Relaxed structures: InAl3N4

Hydrostatic pressure was applied to InAl3N4. The atoms and the lattice relaxed at each pressure.

InAl3N4 (P3m1), at 2 GPa, relaxed in PBEsol:
{"group": "P3m1", "cell": {"a": 3.195, "c": 10.424}, "sites": [["Al", "1b", "1/3", "2/3", 0.0009], ["Al", "1c", "2/3", "1/3", 0.2359], ["Al", "1c", "2/3", "1/3", 0.7653], ["In", "1b", "1/3", "2/3", 0.5032], ["N", "1b", "1/3", "2/3", 0.1816], ["N", "1b", "1/3", "2/3", 0.7119], ["N", "1c", "2/3", "1/3", 0.415], ["N", "1c", "2/3", "1/3", 0.9462]]}

InAl3N4 (P3m1), at 4 GPa, relaxed in PBEsol:
{"group": "P3m1", "cell": {"a": 3.184, "c": 10.389}, "sites": [["Al", "1b", "1/3", "2/3", 0.0008], ["Al", "1c", "2/3", "1/3", 0.2358], ["Al", "1c", "2/3", "1/3", 0.7653], ["In", "1b", "1/3", "2/3", 0.5034], ["N", "1b", "1/3", "2/3", 0.1816], ["N", "1b", "1/3", "2/3", 0.712], ["N", "1c", "2/3", "1/3", 0.4149], ["N", "1c", "2/3", "1/3", 0.9462]]}

InAl3N4 (P3m1), at 6 GPa, relaxed in PBEsol:
{"group": "P3m1", "cell": {"a": 3.172, "c": 10.357}, "sites": [["Al", "1b", "1/3", "2/3", 0.0008], ["Al", "1c", "2/3", "1/3", 0.2356], ["Al", "1c", "2/3", "1/3", 0.7653], ["In", "1b", "1/3", "2/3", 0.5037], ["N", "1b", "1/3", "2/3", 0.1815], ["N", "1b", "1/3", "2/3", 0.712], ["N", "1c", "2/3", "1/3", 0.4147], ["N", "1c", "2/3", "1/3", 0.9463]]}

InAl3N4 (P3m1), at 8 GPa, relaxed in PBEsol:
{"group": "P3m1", "cell": {"a": 3.162, "c": 10.326}, "sites": [["Al", "1b", "1/3", "2/3", 0.0007], ["Al", "1c", "2/3", "1/3", 0.2355], ["Al", "1c", "2/3", "1/3", 0.7654], ["In", "1b", "1/3", "2/3", 0.5039], ["N", "1b", "1/3", "2/3", 0.1815], ["N", "1b", "1/3", "2/3", 0.7121], ["N", "1c", "2/3", "1/3", 0.4146], ["N", "1c", "2/3", "1/3", 0.9463]]}
